Relaxed structures: Hf5BN4

In Hf5BN4, one N atom in 12 was replaced by C, O or Se. All runs used one cell of 30 atoms, in which the atoms and the lattice relaxed.

Hf5BN4 (I4/m), relaxed in r2SCAN:
{"group": "I4/m", "cell": {"a": 7.261, "c": 4.567}, "sites": [["B", "2b", 0, 0, 0.5], ["Hf", "2a", 0, 0, 0], ["Hf", "8h", 0.0978, 0.7005, 0.5], ["N", "8h", 0.1018, 0.6977, 0]]}

Hf5BN4 (I4/m), relaxed in r2SCAN+D3(BJ):
{"group": "I4/m", "cell": {"a": 7.238, "c": 4.553}, "sites": [["B", "2b", 0, 0, 0.5], ["Hf", "2a", 0, 0, 0], ["Hf", "8h", 0.098, 0.2996, 0.5], ["N", "8h", 0.1018, 0.3022, 0]]}

C substituting for N in Hf5BN4 (I4/m), 1 in 12, relaxed in r2SCAN:
30
Lattice="-7.2758 0.0016 0 0.0016 -7.2724 0 3.6371 3.6354 6.8611" pbc="T T T"
Hf -0.007 -7.262 0
C -2.197 -6.54 0
Hf -4.342 -5.829 0
N -6.536 -5.059 0
Hf -1.464 -4.375 0
B -3.642 -3.632 0
Hf -5.817 -2.92 0
N -0.731 -2.203 0
Hf -2.908 -1.44 0
N -5.076 -0.748 0
N -4.386 -5.831 2.3
Hf 0.717 -5.095 2.287
N -1.432 -4.365 2.299
Hf -3.637 -3.633 2.287
N -5.836 -2.893 2.276
Hf -0.712 -2.176 2.281
N -2.902 -1.447 2.298
Hf -5.098 -0.712 2.285
B 0.006 -0.002 2.293
Hf -2.186 0.715 2.273
Hf -1.46 -4.349 4.576
B -3.631 -3.637 4.568
Hf 1.453 -2.922 4.588
N -0.749 -2.196 4.561
Hf -2.922 -1.458 4.574
N 2.205 -0.729 4.562
Hf 0 0.003 4.574
N -2.199 0.742 4.585
Hf -4.35 1.461 4.58
N 0.735 2.188 4.563

C substituting for N in Hf5BN4 (I4/m), 1 in 12, relaxed in PBEsol:
30
Lattice="-7.2297 0.0016 0 0.0016 -7.2264 0 3.614 3.6124 6.8246" pbc="T T T"
Hf -0.004 -7.218 0
C -2.18 -6.497 0
Hf -4.326 -5.801 0
N -6.496 -5.035 0
Hf -1.442 -4.35 0
B -3.619 -3.61 0
Hf -5.794 -2.894 0
N -0.729 -2.182 0
Hf -2.885 -1.424 0
N -5.047 -0.742 0
N -4.357 -5.79 2.285
Hf 0.72 -5.05 2.276
N -1.428 -4.34 2.284
Hf -3.614 -3.61 2.275
N -5.794 -2.874 2.265
Hf -0.715 -2.175 2.27
N -2.881 -1.441 2.284
Hf -5.053 -0.716 2.272
B 0.005 -0.002 2.28
Hf -2.184 0.718 2.265
B -3.609 -3.614 4.544
N -0.743 -2.177 4.54
Hf -2.896 -1.436 4.549
N 2.186 -0.727 4.54
Hf 0 0.002 4.549
N 0.733 2.171 4.541
Hf -1.437 -4.33 4.553
Hf 1.432 -2.896 4.559
N -2.179 0.738 4.559
Hf -4.331 1.439 4.554

C substituting for N in Hf5BN4 (I4/m), 1 in 12, relaxed in r2SCAN+D3(BJ):
30
Lattice="-7.2522 0.0015 0 0.0015 -7.2491 0 3.6253 3.6238 6.8403" pbc="T T T"
Hf -0.007 -7.239 0
C -2.19 -6.518 0
Hf -4.329 -5.811 0
N -6.515 -5.044 0
Hf -1.458 -4.361 0
B -3.63 -3.621 0
Hf -5.799 -2.91 0
N -0.729 -2.196 0
Hf -2.898 -1.436 0
N -5.06 -0.745 0
N -4.371 -5.812 2.292
Hf 0.715 -5.078 2.28
N -1.428 -4.351 2.292
Hf -3.625 -3.621 2.28
N -5.817 -2.884 2.27
Hf -0.711 -2.17 2.274
N -2.892 -1.443 2.291
Hf -5.081 -0.711 2.278
B 0.006 -0.002 2.286
Hf -2.18 0.714 2.267
N -0.746 -2.188 4.548
N 2.198 -0.727 4.549
N 0.733 2.181 4.549
Hf -1.454 -4.336 4.563
B -3.619 -3.626 4.554
Hf 1.447 -2.912 4.573
Hf -2.912 -1.453 4.56
Hf 0 0.002 4.56
N -2.191 0.739 4.571
Hf -4.337 1.456 4.566

O substituting for N in Hf5BN4 (I4/m), 1 in 12, relaxed in r2SCAN:
30
Lattice="-7.2605 -0.0022 0 -0.0022 -7.2687 0 3.6314 3.6354 6.8545" pbc="T T T"
O -2.205 -6.519 0
Hf -4.411 -5.775 0
N -6.527 -5.088 0
Hf -1.428 -4.284 0
B -3.624 -3.643 0
Hf -5.8 -2.922 0
N -0.745 -2.19 0
Hf -2.958 -1.5 0
N -5.065 -0.732 0
Hf -7.195 -0.044 0
N -4.357 -5.834 2.268
Hf 0.698 -5.097 2.293
N -1.445 -4.382 2.266
Hf -3.625 -3.652 2.286
N -5.826 -2.903 2.284
Hf -0.721 -2.169 2.3
N -2.888 -1.429 2.266
Hf -5.074 -0.707 2.3
B -0.007 0.003 2.277
Hf -2.165 0.711 2.359
Hf 1.464 -2.922 4.495
Hf -1.445 -4.34 4.554
B -3.639 -3.633 4.578
N -0.726 -2.199 4.587
Hf -2.932 -1.464 4.562
N 2.186 -0.747 4.588
Hf 0.006 -0.016 4.569
N -2.195 0.732 4.571
Hf -4.35 1.464 4.555
N 0.743 2.206 4.588

O substituting for N in Hf5BN4 (I4/m), 1 in 12, relaxed in PBEsol:
30
Lattice="-7.2167 -0.0034 0 -0.0034 -7.2214 0 3.61 3.6124 6.8178" pbc="T T T"
O -2.178 -6.47 0
Hf -4.39 -5.759 0
N -6.484 -5.061 0
Hf -1.404 -4.268 0
B -3.602 -3.62 0
Hf -5.779 -2.894 0
N -0.742 -2.17 0
Hf -2.928 -1.475 0
N -5.044 -0.732 0
Hf -7.161 -0.04 0
N -4.336 -5.789 2.259
Hf 0.702 -5.049 2.277
N -1.444 -4.354 2.257
Hf -3.604 -3.628 2.272
N -5.785 -2.883 2.273
Hf -0.726 -2.17 2.285
N -2.871 -1.429 2.257
Hf -5.03 -0.713 2.284
B -0.007 0.003 2.266
Hf -2.167 0.715 2.342
Hf -1.424 -4.322 4.533
Hf 1.44 -2.894 4.476
Hf -2.905 -1.441 4.541
Hf 0.006 -0.015 4.546
N -2.175 0.729 4.545
Hf -4.333 1.439 4.532
B -3.617 -3.61 4.551
N -0.726 -2.177 4.559
N 2.166 -0.742 4.56
N 0.739 2.184 4.56

O substituting for N in Hf5BN4 (I4/m), 1 in 12, relaxed in r2SCAN+D3(BJ):
30
Lattice="-7.2371 -0.0019 0 -0.0019 -7.2443 0 3.6195 3.6231 6.8334" pbc="T T T"
O -2.195 -6.497 0
Hf -4.396 -5.758 0
N -6.507 -5.071 0
Hf -1.423 -4.273 0
B -3.612 -3.631 0
Hf -5.783 -2.911 0
N -0.743 -2.182 0
Hf -2.946 -1.493 0
N -5.049 -0.73 0
Hf -7.174 -0.041 0
N -4.343 -5.814 2.261
Hf 0.698 -5.079 2.285
N -1.441 -4.367 2.26
Hf -3.614 -3.638 2.278
N -5.807 -2.893 2.277
Hf -0.72 -2.163 2.292
N -2.879 -1.425 2.26
Hf -5.058 -0.706 2.292
B -0.007 0.003 2.27
Hf -2.159 0.71 2.35
Hf -1.44 -4.328 4.541
Hf 1.458 -2.911 4.484
Hf -2.92 -1.458 4.548
Hf -4.337 1.458 4.541
B -3.627 -3.62 4.564
N -0.723 -2.191 4.572
N 2.179 -0.744 4.574
Hf 0.006 -0.015 4.555
N -2.187 0.73 4.557
N 0.741 2.198 4.574

Se substituting for N in Hf5BN4 (I4/m), 1 in 12, relaxed in r2SCAN:
30
Lattice="-7.3636 -0.0073 0 -0.0073 -7.3887 0 3.6855 3.698 6.9402" pbc="T T T"
Se -2.22 -6.618 0
Hf -4.633 -5.836 0
N -6.668 -5.129 0
Hf -1.389 -4.21 0
B -3.7 -3.747 0
Hf -5.874 -2.97 0
N -0.716 -2.174 0
Hf -3.065 -1.621 0
N -5.106 -0.786 0
Hf -7.195 -0.13 0
N -4.444 -5.933 2.312
Hf 0.671 -5.193 2.33
N -1.463 -4.437 2.313
Hf -3.652 -3.743 2.309
N -5.918 -2.961 2.258
Hf -0.74 -2.185 2.341
N -2.927 -1.469 2.322
Hf -5.133 -0.7 2.328
B 0.004 -0.001 2.326
Hf -2.181 0.703 2.542
Hf 1.497 -2.988 4.398
Hf -1.455 -4.391 4.612
B -3.681 -3.699 4.615
N -0.759 -2.235 4.628
Hf -3.007 -1.503 4.61
N 2.223 -0.739 4.627
Hf 0.034 -0.045 4.631
Hf -4.418 1.506 4.6
N 0.758 2.229 4.618
N -2.232 0.737 4.682

Se substituting for N in Hf5BN4 (I4/m), 1 in 12, relaxed in PBEsol:
30
Lattice="-7.3167 -0.0078 0 -0.0078 -7.3338 0 3.6623 3.6708 6.9034" pbc="T T T"
Se -2.203 -6.562 0
Hf -4.609 -5.817 0
N -6.626 -5.099 0
Hf -1.364 -4.186 0
B -3.674 -3.724 0
Hf -5.85 -2.941 0
N -0.714 -2.146 0
Hf -3.03 -1.6 0
N -5.074 -0.781 0
Hf -7.153 -0.12 0
N -5.869 -2.936 2.243
N -4.416 -5.883 2.3
Hf 0.679 -5.137 2.314
N -1.462 -4.407 2.301
Hf -3.632 -3.714 2.296
Hf -0.745 -2.185 2.324
N -2.91 -1.466 2.307
Hf -5.087 -0.71 2.314
B 0.002 0 2.312
Hf -2.186 0.709 2.524
Hf 1.469 -2.954 4.38
Hf -1.432 -4.373 4.59
B -3.66 -3.671 4.591
N -0.753 -2.212 4.604
Hf -2.976 -1.474 4.589
N 2.2 -0.736 4.603
Hf 0.03 -0.043 4.607
Hf -4.399 1.478 4.579
N 0.752 2.205 4.596
N -2.207 0.734 4.66

Se substituting for N in Hf5BN4 (I4/m), 1 in 12, relaxed in r2SCAN+D3(BJ):
30
Lattice="-7.3384 -0.0067 0 -0.0067 -7.3616 0 3.6725 3.6841 6.919" pbc="T T T"
Se -2.212 -6.594 0
Hf -4.615 -5.817 0
N -6.646 -5.112 0
Hf -1.385 -4.197 0
B -3.687 -3.734 0
Hf -5.855 -2.959 0
N -0.714 -2.164 0
Hf -3.051 -1.615 0
N -5.088 -0.782 0
Hf -7.171 -0.124 0
N -4.428 -5.91 2.305
Hf 0.672 -5.172 2.322
N -1.458 -4.421 2.306
Hf -3.641 -3.728 2.302
N -5.896 -2.949 2.25
Hf -0.738 -2.179 2.332
N -2.917 -1.465 2.314
Hf -5.115 -0.7 2.32
B 0.004 -0.001 2.318
Hf -2.176 0.703 2.532
Hf 1.49 -2.974 4.387
Hf -1.449 -4.377 4.599
B -3.668 -3.685 4.601
N -0.755 -2.226 4.613
Hf -2.994 -1.495 4.597
N 2.214 -0.737 4.613
Hf 0.032 -0.044 4.617
Hf -4.404 1.498 4.587
N 0.755 2.219 4.605
N -2.223 0.735 4.669
